Relaxed structures: KNaH2S2

Biaxial strain was applied to KNaH2S2 in the (001) plane. Positive strain is tensile. Indices refer to the conventional cell of the ordered crystal (Pm). The atoms and the rest of the lattice relaxed, so that the only stress is the imposed one.

KNaH2S2 (Pm), -0.5% biaxial strain in the (001) plane, relaxed in PBE (doubtful):
{"group": "Pm", "cell": {"a": 4.205, "b": 4.924, "c": 6.344, "beta": 99.93}, "sites": [["H", "1a", 0.5026, 0, 0.374], ["H", "1b", 0.4542, 0.5, 0.6135], ["K", "1a", 0.2462, 0, 0.7689], ["Na", "1b", 0.8417, 0.5, 0.2541], ["S", "1a", 0.2028, 0, 0.2539], ["S", "1b", 0.7525, 0.5, 0.7356]]}

KNaH2S2 (Pm), -0.5% biaxial strain in the (001) plane, relaxed in r2SCAN:
{"group": "Pm", "cell": {"a": 4.127, "b": 4.753, "c": 6.318, "beta": 100.55}, "sites": [["H", "1a", 0.5247, 0, 0.395], ["H", "1b", 0.4513, 0.5, 0.6104], ["K", "1a", 0.2447, 0, 0.765], ["Na", "1b", 0.7917, 0.5, 0.237], ["S", "1a", 0.2383, 0, 0.2534], ["S", "1b", 0.7493, 0.5, 0.7392]]}

KNaH2S2 (Pm), -1% biaxial strain in the (001) plane, relaxed in PBE (doubtful):
{"group": "Pm", "cell": {"a": 4.184, "b": 4.9, "c": 6.361, "beta": 99.94}, "sites": [["H", "1a", 0.5061, 0, 0.3762], ["H", "1b", 0.4529, 0.5, 0.6123], ["K", "1a", 0.2467, 0, 0.769], ["Na", "1b", 0.8356, 0.5, 0.2537], ["S", "1a", 0.2068, 0, 0.2538], ["S", "1b", 0.7519, 0.5, 0.735]]}

KNaH2S2 (Pm), -1% biaxial strain in the (001) plane, relaxed in r2SCAN:
{"group": "Pm", "cell": {"a": 4.106, "b": 4.73, "c": 6.331, "beta": 100.5}, "sites": [["H", "1a", 0.527, 0, 0.396], ["H", "1b", 0.4504, 0.5, 0.6099], ["K", "1a", 0.2454, 0, 0.7654], ["Na", "1b", 0.7871, 0.5, 0.2364], ["S", "1a", 0.2408, 0, 0.2534], ["S", "1b", 0.7492, 0.5, 0.7389]]}

KNaH2S2 (Pm), -1.5% biaxial strain in the (001) plane, relaxed in PBE (doubtful):
{"group": "Pm", "cell": {"a": 4.163, "b": 4.875, "c": 6.372, "beta": 100.01}, "sites": [["H", "1a", 0.5107, 0, 0.3799], ["H", "1b", 0.4514, 0.5, 0.6127], ["K", "1a", 0.2465, 0, 0.7686], ["Na", "1b", 0.8268, 0.5, 0.2497], ["S", "1a", 0.213, 0, 0.2534], ["S", "1b", 0.7516, 0.5, 0.7358]]}

KNaH2S2 (Pm), -1.5% biaxial strain in the (001) plane, relaxed in r2SCAN:
{"group": "Pm", "cell": {"a": 4.085, "b": 4.706, "c": 6.345, "beta": 100.45}, "sites": [["H", "1a", 0.5289, 0, 0.3971], ["H", "1b", 0.4492, 0.5, 0.6092], ["K", "1a", 0.2461, 0, 0.766], ["Na", "1b", 0.7837, 0.5, 0.2362], ["S", "1a", 0.243, 0, 0.2534], ["S", "1b", 0.749, 0.5, 0.7383]]}

KNaH2S2 (Pm), -1.5% biaxial strain in the (001) plane, other dimensions held, relaxed in PBE (doubtful):
{"group": "Pm", "cell": {"a": 4.163, "b": 4.875, "c": 6.322, "beta": 99.8}, "sites": [["H", "1a", 0.5129, 0, 0.379], ["H", "1b", 0.4512, 0.5, 0.6151], ["K", "1a", 0.2448, 0, 0.7676], ["Na", "1b", 0.8254, 0.5, 0.2463], ["S", "1a", 0.2141, 0, 0.2539], ["S", "1b", 0.7515, 0.5, 0.7381]]}

KNaH2S2 (Pm), -1.5% biaxial strain in the (001) plane, other dimensions held, relaxed in r2SCAN:
{"group": "Pm", "cell": {"a": 4.085, "b": 4.706, "c": 6.301, "beta": 100.43}, "sites": [["H", "1a", 0.5302, 0, 0.3972], ["H", "1b", 0.4486, 0.5, 0.6092], ["K", "1a", 0.2455, 0, 0.7654], ["Na", "1b", 0.7837, 0.5, 0.236], ["S", "1a", 0.2432, 0, 0.2537], ["S", "1b", 0.7488, 0.5, 0.7386]]}
